Relaxed structures: Zr2TiSe6

One point defect at a time was put into a sheet of Zr2TiSe6: Zr vacancy; Ti vacancy. The perfect cell has 36 atoms. Its lattice was held, and the atoms relaxed.

A neutral Zr vacancy in a sheet of Zr2TiSe6, 36-atom cell, spin-polarized, relaxed in PBE:
35
Lattice="0 12.9026 0 -11.174 -6.4513 0 0 0 16.2278" pbc="T T F"
Se -7.445 -2.06 6.536
Se -9.236 1.026 6.536
Se -5.668 1.034 6.536
Se -3.683 4.273 6.528
Se -0.058 4.29 6.529
Se -7.43 4.356 6.529
Se -5.632 7.505 6.528
Se -1.859 7.576 6.528
Se -3.686 10.708 6.529
Se -1.876 1.204 6.647
Se -9.194 7.474 6.647
Se -0.104 10.676 6.647
Zr -9.332 -3.26 8.114
Ti -7.449 0 8.114
Zr -3.685 0 8.114
Zr -5.584 3.231 8.114
Ti -1.839 3.185 8.114
Zr -9.332 3.26 8.114
Ti -7.496 6.451 8.114
Zr -3.725 6.451 8.114
Zr -0.006 6.451 8.114
Zr -5.584 9.671 8.114
Ti -1.839 9.718 8.114
Se -0.104 2.226 9.58
Se -9.194 5.429 9.58
Se -1.876 11.699 9.58
Se -9.236 -1.026 9.692
Se -5.668 -1.034 9.692
Se -7.445 2.06 9.692
Se -3.686 2.195 9.699
Se -1.859 5.326 9.7
Se -5.632 5.398 9.7
Se -7.43 8.546 9.699
Se -3.683 8.63 9.7
Se -0.058 8.613 9.699

A neutral Ti vacancy in a sheet of Zr2TiSe6, 36-atom cell, spin-polarized, relaxed in PBE:
35
Lattice="0 12.9026 0 -11.174 -6.4513 0 0 0 16.2278" pbc="T T F"
Se -11.089 -2.102 6.541
Se -7.422 -2.053 6.531
Se -5.683 1.02 6.538
Se -1.862 0.978 6.541
Se -9.213 1.05 6.531
Se -3.809 4.35 6.541
Se -7.477 4.399 6.531
Se -9.215 7.471 6.538
Se -5.685 7.502 6.531
Se -1.862 7.638 6.538
Se -3.654 10.679 6.531
Se -0.071 10.679 6.531
Zr -9.34 -3.226 8.114
Zr -5.587 -3.226 8.114
Ti -7.449 0 8.114
Zr -3.711 0.024 8.114
Zr -0.014 0.024 8.114
Zr -9.312 3.226 8.114
Zr -5.559 3.226 8.114
Zr -3.711 6.427 8.114
Zr -0.014 6.427 8.114
Ti -7.449 6.451 8.114
Ti -1.862 9.677 8.114
Se -11.089 -4.35 9.686
Se -5.685 -1.05 9.696
Se -9.215 -1.02 9.689
Se -7.477 2.053 9.696
Se -3.809 2.102 9.686
Se -9.213 5.401 9.696
Se -5.683 5.432 9.689
Se -1.862 5.474 9.686
Se -7.422 8.504 9.696
Se -3.654 8.674 9.696
Se -0.071 8.674 9.696
Se -1.862 11.716 9.689
